Relaxed structures: Mg3Y3Ir2Al

In Mg3Y3Ir2Al, one Ir atom in 6 was replaced by Co, Pd or Ag. All runs used one cell of 27 atoms, in which the atoms and the lattice relaxed.

Mg3Y3Ir2Al (P31m), relaxed in r2SCAN:
{"group": "P31m", "cell": {"a": 7.293, "c": 4.18}, "sites": [["Al", "1a", 0, 0, 0.9996], ["Ir", "2b", "1/3", "2/3", 0.5002], ["Mg", "3c", 0, 0.2514, 0.5], ["Y", "3c", 0, 0.5736, 0]]}

Mg3Y3Ir2Al (P31m), relaxed in PBEsol:
{"group": "P31m", "cell": {"a": 7.261, "c": 4.119}, "sites": [["Al", "1a", 0, 0, 0.0005], ["Ir", "2b", "1/3", "2/3", 0.4998], ["Mg", "3c", 0, 0.747, 0.5], ["Y", "3c", 0, 0.4254, 0]]}

Co substituting for Ir in Mg3Y3Ir2Al (P31m), 1 in 6, relaxed in r2SCAN:
{"group": "R3", "cell": {"a": 12.617, "c": 12.531}, "sites": [["Al", "9b", 0.0006, 0.6669, 0.0001], ["Co", "3a", 0, 0, 0.1662], ["Ir", "3a", 0, 0, 0.4994], ["Ir", "3a", 0, 0, 0.8342], ["Ir", "9b", 0.0003, 0.3326, 0.1666], ["Mg", "9b", 0.0823, 0.835, 0.1666], ["Mg", "9b", 0.0828, 0.5823, 0.4997], ["Mg", "9b", 0.0836, 0.5829, 0.167], ["Y", "9b", 0.191, 0.4754, 0.0011], ["Y", "9b", 0.191, 0.4754, 0.6655], ["Y", "9b", 0.1913, 0.4753, 0.3334]]}

Co substituting for Ir in Mg3Y3Ir2Al (P31m), 1 in 6, relaxed in PBEsol:
{"group": "R3", "cell": {"a": 12.782, "c": 11.93}, "sites": [["Al", "9b", 0.0005, 0.6669, 0.0002], ["Co", "3a", 0, 0, 0.1665], ["Ir", "3a", 0, 0, 0.4995], ["Ir", "3a", 0, 0, 0.8342], ["Ir", "9b", 0.0002, 0.3328, 0.1667], ["Mg", "9b", 0.0847, 0.8399, 0.1666], ["Mg", "9b", 0.0856, 0.5801, 0.4997], ["Mg", "9b", 0.0861, 0.5805, 0.167], ["Y", "9b", 0.1927, 0.4732, 0.3333], ["Y", "9b", 0.1928, 0.0525, 0.9993], ["Y", "9b", 0.1928, 0.0525, 0.334]]}

Pd substituting for Ir in Mg3Y3Ir2Al (P31m), 1 in 6, relaxed in r2SCAN:
{"group": "R3", "cell": {"a": 12.668, "c": 12.57}, "sites": [["Al", "9b", 0.0041, 0.6703, 0.3333], ["Ir", "3a", 0, 0, 0.1652], ["Ir", "3a", 0, 0, 0.8354], ["Ir", "9b", 0.0007, 0.3335, 0.5003], ["Mg", "9b", 0.0806, 0.5808, 0.8303], ["Mg", "9b", 0.0823, 0.833, 0.8353], ["Mg", "9b", 0.0837, 0.8362, 0.501], ["Pd", "3a", 0, 0, 0.4998], ["Y", "9b", 0.1873, 0.4726, 0.3409], ["Y", "9b", 0.1888, 0.4727, 0.9919], ["Y", "9b", 0.1918, 0.4741, 0.6669]]}

Pd substituting for Ir in Mg3Y3Ir2Al (P31m), 1 in 6, relaxed in PBEsol:
{"group": "R3", "cell": {"a": 12.839, "c": 11.955}, "sites": [["Al", "9b", 0.0026, 0.669, 0.3334], ["Ir", "3a", 0, 0, 0.166], ["Ir", "3a", 0, 0, 0.8343], ["Ir", "9b", 0.0003, 0.3331, 0.5001], ["Mg", "9b", 0.0845, 0.5796, 0.8312], ["Mg", "9b", 0.085, 0.8383, 0.8345], ["Mg", "9b", 0.0862, 0.8402, 0.5009], ["Pd", "3a", 0, 0, 0.5001], ["Y", "9b", 0.1895, 0.4702, 0.3388], ["Y", "9b", 0.1904, 0.4706, 0.9942], ["Y", "9b", 0.1933, 0.4728, 0.6667]]}

Ag substituting for Ir in Mg3Y3Ir2Al (P31m), 1 in 6, relaxed in r2SCAN:
{"group": "R3", "cell": {"a": 12.711, "c": 12.623}, "sites": [["Ag", "3a", 0, 0, 0.4998], ["Al", "9b", 0.0062, 0.672, 0.3332], ["Ir", "3a", 0, 0, 0.1645], ["Ir", "3a", 0, 0, 0.8365], ["Ir", "9b", 0.0001, 0.3322, 0.8337], ["Mg", "9b", 0.078, 0.5791, 0.8288], ["Mg", "9b", 0.0812, 0.8324, 0.8364], ["Mg", "9b", 0.0828, 0.5805, 0.1681], ["Y", "9b", 0.1848, 0.471, 0.3448], ["Y", "9b", 0.1873, 0.4706, 0.987], ["Y", "9b", 0.1924, 0.0518, 0.0011]]}

Ag substituting for Ir in Mg3Y3Ir2Al (P31m), 1 in 6, relaxed in PBEsol:
{"group": "R3", "cell": {"a": 12.902, "c": 11.954}, "sites": [["Ag", "3a", 0, 0, 0.1666], ["Al", "9b", 0.0031, 0.6692, 0.0001], ["Ir", "3a", 0, 0, 0.5007], ["Ir", "3a", 0, 0, 0.8332], ["Ir", "9b", 0.0001, 0.3333, 0.1667], ["Mg", "9b", 0.0839, 0.5792, 0.4977], ["Mg", "9b", 0.084, 0.8381, 0.501], ["Mg", "9b", 0.0847, 0.5786, 0.8347], ["Y", "9b", 0.1868, 0.4673, 0.0082], ["Y", "9b", 0.1882, 0.4671, 0.6578], ["Y", "9b", 0.1931, 0.0538, 0.6671]]}
